Hf2PbSi3N8 (Pm)

Hf2PbSi3N8 was derived from Ge3Si3N8 (P3; itself made from Si3N4 by substitution) by replacing Ge by Pb, then replacing 66.7% of the Pb by Hf in an ordered pattern.

Structure relaxed by PBE in the program VASP. Also run on that structure: r2SCAN (VASP). Relaxed separately: the machine-learned potential SevenNet-l3i5.

Computing times, on virtual CPUs of a shared server
Method | k-points | One run
PBE (VASP) | 4×4×9 | 4 min on 2 CPUs
r2SCAN (VASP) | 4×4×9 | 7 min on 4 CPUs
SevenNet-l3i5 | n/a | under 1 s on 1 CPU
One run is the wall time to compute the 14-atom cell from scratch, at fixed geometry with those k-points, plus any analysis of its bands, orbitals and charges, which differs between methods.

A machine-learned potential finds that this structure, once disturbed, distorts and gains at least 94 meV per atom. Spin-orbit coupling is left out of the properties listed below, though the crystal holds Pb.

data_Hf2PbSi3N8
_symmetry_space_group_name_H-M 'Pm'
_symmetry_Int_Tables_number 6
_cell_length_a 8.13
_cell_length_b 3.185
_cell_length_c 8.296
_cell_angle_alpha 90
_cell_angle_beta 116.83
_cell_angle_gamma 90
loop_
_atom_site_label
_atom_site_fract_x
_atom_site_fract_y
_atom_site_fract_z
N1 0.3028 0.5 0.9571
N2 0.2853 0 0.3136
N3 0.0488 0.5 0.4088
N4 0.7282 0 0.9625
N5 0.6263 0.5 0.6607
N6 0.0083 0 0.7044
N7 0.3381 0 0.6791
N8 0.6575 0.5 0.3244
Si1 0.1758 0 0.4511
Si2 0.5737 0 0.7332
Si3 0.2455 0 0.8342
Hf1 0.3828 0.5 0.2351
Pb1 0.7782 0.5 0.1449
Hf2 0.8488 0.5 0.5907

Property | Method and value
Band gap (eV) | PBE gives 0.74, r2SCAN gives 1.02
Formation energy (eV/atom) | PBE gives −0.710, SevenNet-l3i5 gives −0.755
Volume per atom (Å³) | PBE gives 13.69, SevenNet-l3i5 gives 13.56
Harmonic-mean electron mass (m_e) | PBE gives 0.393

In PBE the gap is nearly direct; the valence edge is mainly N p; the conduction edge is mainly N p and Pb s.

At 0 K, SevenNet-l3i5 finds it unstable, with imaginary vibration at the zone centre (down to 157i cm⁻¹).